Relaxed structures: Au2AgIn

Shear strain was applied to Au2AgIn between [001] and [100]. The strain is the decrease of the right angle between them, in hundredths of a radian. Indices refer to the conventional cell of the ordered crystal (Pmm2). Only the atoms relaxed in the strained cells.

Au2AgIn (Pmm2), relaxed in PBEsol (VASP):
{"group": "Pmm2", "cell": {"a": 3.226, "b": 4.634, "c": 4.809}, "sites": [["Ag", "1a", 0, 0, 0.8086], ["Au", "1c", 0.5, 0, 0.3123], ["Au", "1d", 0.5, 0.5, 0.6881], ["In", "1b", 0, 0.5, 0.1909]]}

Au2AgIn (Pmm2), +1.2% shear strain between [001] and [100], relaxed in PBEsol (VASP):
{"group": "Pm", "cell": {"a": 3.227, "b": 4.635, "c": 4.806, "beta": 90.69}, "sites": [["Ag", "1a", 0.0016, 0, 0.8084], ["Au", "1a", 0.4999, 0, 0.312], ["Au", "1b", 0.5002, 0.5, 0.6884], ["In", "1b", 0.9982, 0.5, 0.1912]]}

Au2AgIn (Pmm2), +2.4% shear strain between [001] and [100], relaxed in PBEsol (VASP):
{"group": "Pm", "cell": {"a": 3.227, "b": 4.635, "c": 4.806, "beta": 91.38}, "sites": [["Ag", "1a", 0.0033, 0, 0.8082], ["Au", "1a", 0.5, 0, 0.312], ["Au", "1b", 0.5003, 0.5, 0.6885], ["In", "1b", 0.9964, 0.5, 0.1913]]}

Au2AgIn (Pmm2), +3.6% shear strain between [001] and [100], relaxed in PBEsol (VASP):
{"group": "Pm", "cell": {"a": 3.228, "b": 4.635, "c": 4.806, "beta": 92.07}, "sites": [["Ag", "1a", 0.0049, 0, 0.8081], ["Au", "1a", 0.5, 0, 0.312], ["Au", "1b", 0.5004, 0.5, 0.6885], ["In", "1b", 0.9947, 0.5, 0.1914]]}
